Computed properties of Ru3Mo4 (I4/mmm)

Ru3Mo4 was built from W3Mo4 (I4/mmm) by replacing W by Ru.

Structure relaxed by r2SCAN in a DFT program. Relaxed separately: the hybrid HSE06, PBEsol and the machine-learned potential MACE-MPA-0.

Computing times, on virtual CPUs of a shared AMD EPYC server
Method | k-points | One run
r2SCAN | 11×11×11 | 83 s on 1 CPU
PBEsol | 11×11×11 | 63 s on 1 CPU
r2SCAN+D3(BJ)-ATM+SOC | 11×11×11 | 1.9 min on 2 CPUs
HSEsol | 9×9×9 | 44 s on 12 CPUs
HSE06 | 9×9×9 | 46 s on 12 CPUs
MACE-MPA-0 | n/a | under 1 s on 1 CPU
One run is the wall time to compute the 7-atom cell from scratch, at fixed geometry with those k-points, plus any analysis of its bands, orbitals and charges, which differs between methods.

A machine-learned potential finds that this structure, once disturbed, distorts and gains at least 80 meV per atom. r2SCAN: This metal's shear constants change too much with the k-mesh or smearing to give. HSE06 tends to make a metal's bands too wide and its moments too large, so a GGA is often nearer to measurement. The density of states is a broadened average over interpolated bands, and can be 20% or more from the value at the Fermi level itself.

The crystal is tetragonal (I4/mmm). Its primitive cell in POSCAR format:
Ru3Mo4
1.0
0 -3.1482 0
-3.1482 0 0
1.5741 -1.5741 -10.604
Mo Ru
4 3
Direct
0.1475 0.8525 0.7051
0.8525 0.1475 0.2949
0.426 0.574 0.1479
0.574 0.426 0.8521
0 0 0
0.2923 0.7077 0.4155
0.7077 0.2923 0.5845

At 0 K, PBEsol finds it unstable against strain. In r2SCAN it is unstable against its elements.

Property | Method and value
Formation energy (eV/atom) | r2SCAN gives 0.233, HSE06 gives 0.236, PBEsol gives 0.247, MACE-MPA-0 gives 0.199
Volume per atom (Å³) | r2SCAN gives 15.01, HSE06 gives 14.81, PBEsol gives 14.73, MACE-MPA-0 gives 14.95
Density of states at E_F (states/eV per atom) | r2SCAN gives 1.17, HSE06 gives 0.80, PBEsol gives 1.27
Highest phonon at Γ (cm⁻¹) | PBEsol gives 228, MACE-MPA-0 gives 219

It has no band gap in r2SCAN, and the states at the Fermi level are mainly Ru d and Mo d. It has none in HSEsol or HSE06 either.